Relaxed structures: B4PAsSb2

In B4PAsSb2, a fraction x of the Sb atoms was replaced by Bi. Every composition used one cell of 16 atoms with 4 of these sites, and the atoms and the lattice relaxed.

B4PAsSb2 (R3m), relaxed in HSE06 (VASP):
{"group": "R3m", "cell": {"a": 3.499, "c": 34.387}, "sites": [["As", "3a", 0, 0, 0.5004], ["B", "3a", 0, 0, 0.0574], ["B", "3a", 0, 0, 0.3171], ["B", "3a", 0, 0, 0.56], ["B", "3a", 0, 0, 0.8145], ["P", "3a", 0, 0, 0.0013], ["Sb", "3a", 0, 0, 0.2508], ["Sb", "3a", 0, 0, 0.7485]]}

B4PAsSb2 (started in R3m), relaxed in PBEsol (VASP):
{"group": "Cm", "cell": {"a": 6.064, "b": 3.502, "c": 11.652, "beta": 100.0}, "sites": [["As", "2a", 0.4996, 0, 0.4988], ["B", "2a", 0.1827, 0.5, 0.0482], ["B", "2a", 0.1855, 0, 0.5564], ["B", "2a", 0.44, 0, 0.3202], ["B", "2a", 0.4428, 0.5, 0.8283], ["P", "2a", 0.4988, 0.5, 0.9964], ["Sb", "2a", 0.2491, 0.5, 0.2473], ["Sb", "2a", 0.2515, 0, 0.7545]]}

B8P2As2BiSb3 (Pm), relaxed in PBEsol (VASP):
{"group": "Pm", "cell": {"a": 6.095, "b": 3.52, "c": 11.721, "beta": 99.99}, "sites": [["As", "1a", 0.5001, 0, 0.5026], ["As", "1b", 0.0021, 0.5, 0.5036], ["B", "1a", 0.0631, 0, 0.1694], ["B", "1a", 0.3167, 0, 0.9501], ["B", "1a", 0.5595, 0, 0.6807], ["B", "1a", 0.8162, 0, 0.4494], ["B", "1b", 0.0611, 0.5, 0.6812], ["B", "1b", 0.3149, 0.5, 0.4436], ["B", "1b", 0.549, 0.5, 0.1675], ["B", "1b", 0.8172, 0.5, 0.9512], ["Bi", "1a", 0.7485, 0, 0.2464], ["P", "1a", 0.002, 0, 0.0024], ["P", "1b", 0.4993, 0.5, 0.0016], ["Sb", "1a", 0.251, 0, 0.753], ["Sb", "1b", 0.2483, 0.5, 0.2447], ["Sb", "1b", 0.7509, 0.5, 0.7526]]}

B8P2As2BiSb3 (Pm), relaxed in r2SCAN (VASP):
{"group": "Pm", "cell": {"a": 6.12, "b": 3.534, "c": 11.761, "beta": 100.0}, "sites": [["As", "1a", 0.5003, 0, 0.5029], ["As", "1b", 0.0021, 0.5, 0.504], ["B", "1a", 0.0635, 0, 0.1695], ["B", "1a", 0.3165, 0, 0.9497], ["B", "1a", 0.5595, 0, 0.6807], ["B", "1a", 0.8162, 0, 0.4496], ["B", "1b", 0.0611, 0.5, 0.6813], ["B", "1b", 0.315, 0.5, 0.4436], ["B", "1b", 0.5488, 0.5, 0.1676], ["B", "1b", 0.8171, 0.5, 0.9508], ["Bi", "1a", 0.7484, 0, 0.2461], ["P", "1a", 0.0022, 0, 0.0029], ["P", "1b", 0.4994, 0.5, 0.0021], ["Sb", "1a", 0.2508, 0, 0.7525], ["Sb", "1b", 0.2483, 0.5, 0.2443], ["Sb", "1b", 0.7507, 0.5, 0.7522]]}

B4PAsBiSb (Pm), relaxed in PBEsol (VASP):
{"group": "Pm", "cell": {"a": 6.125, "b": 3.537, "c": 11.791, "beta": 99.99}, "sites": [["As", "1a", 0.5009, 0, 0.5016], ["As", "1b", 0.0001, 0.5, 0.5015], ["B", "1a", 0.0629, 0, 0.1703], ["B", "1a", 0.318, 0, 0.9557], ["B", "1a", 0.5656, 0, 0.6784], ["B", "1a", 0.8155, 0, 0.4477], ["B", "1b", 0.0528, 0.5, 0.6768], ["B", "1b", 0.3149, 0.5, 0.4432], ["B", "1b", 0.55, 0.5, 0.1689], ["B", "1b", 0.818, 0.5, 0.9513], ["Bi", "1a", 0.251, 0, 0.7536], ["Bi", "1a", 0.7486, 0, 0.2465], ["P", "1a", 0.0024, 0, 0.0039], ["P", "1b", 0.5002, 0.5, 0.004], ["Sb", "1b", 0.2484, 0.5, 0.2448], ["Sb", "1b", 0.7509, 0.5, 0.7519]]}

B8P2As2Bi3Sb (Pm), relaxed in PBEsol (VASP):
{"group": "Pm", "cell": {"a": 6.156, "b": 3.555, "c": 11.861, "beta": 99.98}, "sites": [["As", "1a", 0.5026, 0, 0.5041], ["As", "1b", 0.9998, 0.5, 0.503], ["B", "1a", 0.0546, 0, 0.166], ["B", "1a", 0.3179, 0, 0.955], ["B", "1a", 0.5669, 0, 0.6798], ["B", "1a", 0.8158, 0, 0.4478], ["B", "1b", 0.0523, 0.5, 0.6776], ["B", "1b", 0.3165, 0.5, 0.4492], ["B", "1b", 0.556, 0.5, 0.1665], ["B", "1b", 0.8173, 0.5, 0.9495], ["Bi", "1a", 0.2509, 0, 0.7534], ["Bi", "1a", 0.7484, 0, 0.2457], ["Bi", "1b", 0.2484, 0.5, 0.2456], ["P", "1a", 0.0006, 0, 0.0019], ["P", "1b", 0.501, 0.5, 0.0028], ["Sb", "1b", 0.7511, 0.5, 0.7522]]}

B8P2As2Bi3Sb (Pm), relaxed in r2SCAN (VASP):
{"group": "Pm", "cell": {"a": 6.186, "b": 3.571, "c": 11.908, "beta": 99.98}, "sites": [["As", "1a", 0.5027, 0, 0.5044], ["As", "1b", 0.9999, 0.5, 0.5034], ["B", "1a", 0.0546, 0, 0.166], ["B", "1a", 0.3176, 0, 0.9547], ["B", "1a", 0.5671, 0, 0.6799], ["B", "1a", 0.8159, 0, 0.4479], ["B", "1b", 0.052, 0.5, 0.6776], ["B", "1b", 0.3166, 0.5, 0.4495], ["B", "1b", 0.5561, 0.5, 0.1666], ["B", "1b", 0.8173, 0.5, 0.9491], ["Bi", "1a", 0.2507, 0, 0.7529], ["Bi", "1a", 0.7484, 0, 0.2454], ["Bi", "1b", 0.2483, 0.5, 0.2453], ["P", "1a", 0.0009, 0, 0.0024], ["P", "1b", 0.5011, 0.5, 0.0034], ["Sb", "1b", 0.7509, 0.5, 0.7516]]}

B4PAsBi2 (R3m), relaxed in HSE06 (VASP):
{"group": "R3m", "cell": {"a": 3.573, "c": 35.216}, "sites": [["As", "3a", 0, 0, 0.5007], ["B", "3a", 0, 0, 0.056], ["B", "3a", 0, 0, 0.3182], ["B", "3a", 0, 0, 0.5585], ["B", "3a", 0, 0, 0.8157], ["Bi", "3a", 0, 0, 0.2507], ["Bi", "3a", 0, 0, 0.7485], ["P", "3a", 0, 0, 0.0015]]}

B4PAsBi2 (started in R3m), relaxed in PBEsol (VASP):
{"group": "Cm", "cell": {"a": 6.187, "b": 3.573, "c": 11.932, "beta": 99.97}, "sites": [["As", "2a", 0.4994, 0, 0.4981], ["B", "2a", 0.1815, 0.5, 0.0448], ["B", "2a", 0.1842, 0, 0.5526], ["B", "2a", 0.4415, 0, 0.3247], ["B", "2a", 0.4443, 0.5, 0.8326], ["Bi", "2a", 0.249, 0.5, 0.2473], ["Bi", "2a", 0.2516, 0, 0.7543], ["P", "2a", 0.4986, 0.5, 0.9956]]}

B4PAsBi2 (started in R3m), relaxed in r2SCAN (VASP):
{"group": "Cm", "cell": {"a": 6.218, "b": 3.591, "c": 11.983, "beta": 99.98}, "sites": [["As", "2a", 0.0008, 0.5, 0.5023], ["B", "2a", 0.0558, 0, 0.1675], ["B", "2a", 0.0584, 0.5, 0.6752], ["B", "2a", 0.3158, 0.5, 0.4475], ["B", "2a", 0.3184, 0, 0.9549], ["Bi", "2a", 0.2484, 0.5, 0.2454], ["Bi", "2a", 0.2507, 0, 0.7522], ["P", "2a", 0.0016, 0, 0.005]]}
